Crystal record: YScCu2O2S2 (P4mm)

This crystal was derived from YScCu2O2Se2 (P4mm) by replacing Se by S.

r2SCAN: meta-GGA DFT (our DFT code), gave the structure
HSE06: hybrid DFT (our DFT code), at the r2SCAN geometry
PBEsol: plane-wave DFT (our DFT code), relaxed for itself

Computing times, on virtual CPUs of a shared AMD EPYC server
Method | k-points | One run
r2SCAN (our DFT code) | 7×7×3 | 30 s on 1 CPU
PBEsol (our DFT code) | 7×7×3 | 16 s on 1 CPU
r2SCAN+D3(BJ)-ATM (our DFT code) | 7×7×3 | 16 s on 1 CPU
TASK (GPAW) | 7×7×3 | not given
HSEsol (VASP) | 4×4×2 | not given
HSE06 (our DFT code) | 4×4×2 | 53 s on 1 CPU
One run is the wall time to compute the 8-atom cell from scratch, at fixed geometry with those k-points, plus any analysis of its bands, orbitals and charges, which differs between methods.

A machine-learned potential finds that this structure, once disturbed, distorts and gains at least 27 meV per atom. The formation energy's elemental references include the S8 molecule.

{"space_group": "P4mm (No. 99)", "abc_angstrom": [3.72, 3.72, 8.313], "angles": [90, 90, 90], "sites": [["O", "2c", 0, 0.5, 0.8598], ["Sc", "1b", 0.5, 0.5, 0.7474], ["Cu", "2c", 0, 0.5, 0.3749], ["S", "1a", 0, 0, 0.548], ["S", "1b", 0.5, 0.5, 0.187], ["Y", "1a", 0, 0, 0.0066]]}

Property | r2SCAN | HSE06 | PBEsol
Band gap (eV) | 1.75 | 2.60 | 1.46
Formation energy (eV/atom) | −2.178 | n/a | −2.026
Volume per atom (Å³) | 14.38 | n/a | 13.93
Mean static permittivity | n/a | n/a | 30.9
Harmonic-mean electron mass (m_e) | n/a | n/a | 0.374
Harmonic-mean hole mass (m_e) | 0.89 | n/a | 0.74

In r2SCAN the valence edge is mainly S p and Cu d. r2SCAN+D3(BJ)-ATM in our DFT code disagrees on the harmonic-mean electron mass, giving 1.950 m_e. TASK in the program GPAW disagrees on the harmonic-mean electron mass, giving 1.871 m_e.

At 0 K, r2SCAN finds no imaginary vibration at the zone centre, though PBEsol finds it unstable against strain.